Relaxed structures: Ta4Rh

The outermost plane of Ta on both faces of a (110) film of Ta4Rh was replaced by Ti, V or Nb. The film has 10 atoms in its cell. They relaxed, at the in-plane lattice that an earlier step gave it.

A (110) film of Ta4Rh, about 10 Å thick ({310} on the underlying cubic axes), relaxed in PBEsol:
10
Lattice="3.3006 0 0 -1.6503 5.0407 0 0 0 22.0497" pbc="T T F"
Ta 0 0.94 6.723
Ta 1.65 3.035 7.425
Rh 0 5.031 8.536
Ta 0 2.044 9.479
Ta 1.65 4.037 10.527
Ta 1.65 1.003 11.523
Ta 0 2.997 12.57
Rh 0 0.01 13.514
Ta 1.65 2.005 14.624
Ta 0 4.101 15.327

A (110) film of Ta4Rh, about 10 Å thick ({310} on the underlying cubic axes), with Ti for the outermost Ta, relaxed in PBEsol:
10
Lattice="3.3006 0 0 -1.6503 5.0407 0 0 0 21.6039" pbc="T T F"
Ti 0 0.845 6.543
Ta 1.65 2.981 7.301
Rh 0 5.017 8.26
Ta 0 2.026 9.267
Ta 1.65 4.037 10.303
Ta 1.65 1.004 11.301
Ta 0 3.015 12.337
Rh 0 0.023 13.344
Ta 1.65 2.06 14.303
Ti 0 4.196 15.061

A (110) film of Ta4Rh, about 10 Å thick ({310} on the underlying cubic axes), with V for the outermost Ta, spin-polarized, relaxed in PBEsol:
10
Lattice="3.3006 0 0 -1.6503 5.0407 0 0 0 21.6039" pbc="T T F"
V 0 1.147 6.638
Ta 1.65 3.136 7.287
Rh 0 5.034 8.284
Ta 0 2.023 9.273
Ta 1.65 4.043 10.265
Ta 1.65 0.998 11.339
Ta 0 3.017 12.331
Rh 0 0.007 13.32
Ta 1.65 1.904 14.317
V 0 3.893 14.966

A (110) film of Ta4Rh, about 10 Å thick ({310} on the underlying cubic axes), with Nb for the outermost Ta, relaxed in PBEsol:
10
Lattice="3.3006 0 0 -1.6503 5.0407 0 0 0 21.6039" pbc="T T F"
Nb 0 1.042 6.447
Ta 1.65 3.07 7.225
Rh 1.65 0.012 8.316
Ta 0 2.033 9.267
Ta 1.65 4.041 10.282
Ta 1.65 1 11.322
Ta 0 3.008 12.337
Rh 1.65 5.028 13.288
Ta 1.65 1.97 14.379
Nb 0 3.999 15.156
